ZrNbGe2S8 (Immm)

ZrNbGe2S8 was built from ZrTiGe2O8 (Immm; itself made from TiO2 by substitution) by replacing O by S, then replacing Ti by Nb.

PBE: plane-wave DFT (VASP), gave the structure
MACE-MPA-0: machine-learned potential, relaxed for itself

Computing times, on virtual CPUs of a shared server
Method | k-points | One run
PBE (VASP) | 5×5×5 | 4 min on 2 CPUs
MACE-MPA-0 | n/a | under 1 s on 1 CPU
One run is the wall time to compute the 12-atom cell from scratch, at fixed geometry with those k-points, plus any analysis of its bands, orbitals and charges, which differs between methods.

A machine-learned potential finds that this structure, once disturbed, distorts and gains at least 37 meV per atom. The density of states is a broadened average over interpolated bands, and can be 20% or more from the value at the Fermi level itself. The formation energy's elemental references include the S8 molecule.

The crystal is orthorhombic (Immm). Its primitive cell in fractional coordinates:
a, b, c = 6.947, 6.947, 6.947 Å; α, β, γ = 117.18°, 104.59°, 106.94°
S 0.6992 0.7407 0.4399
S 0.8105 0.3105 0.5
S 0.1895 0.6895 0.5
S 0.3008 0.7407 0.0415
S 0.6992 0.2593 0.9585
S 0.8082 0.8082 0
S 0.1918 0.1918 0
S 0.3008 0.2593 0.5601
Nb 0.5 0.5 0
Ge 0 0.7483 0.7483
Ge 0 0.2517 0.2517
Zr 0.5 0 0.5

At 0 K, MACE-MPA-0 finds it unstable, with imaginary vibration at the zone centre (down to 89i cm⁻¹).

Property | PBE | MACE-MPA-0
Formation energy (eV/atom) | −0.581 | −0.569
Volume per atom (Å³) | 21.20 | 21.09
Density of states within 0.4 eV of E_F (states/eV per atom) | 0.26 | n/a

It has no band gap in PBE, and the states at the Fermi level are mainly S p and Nb d.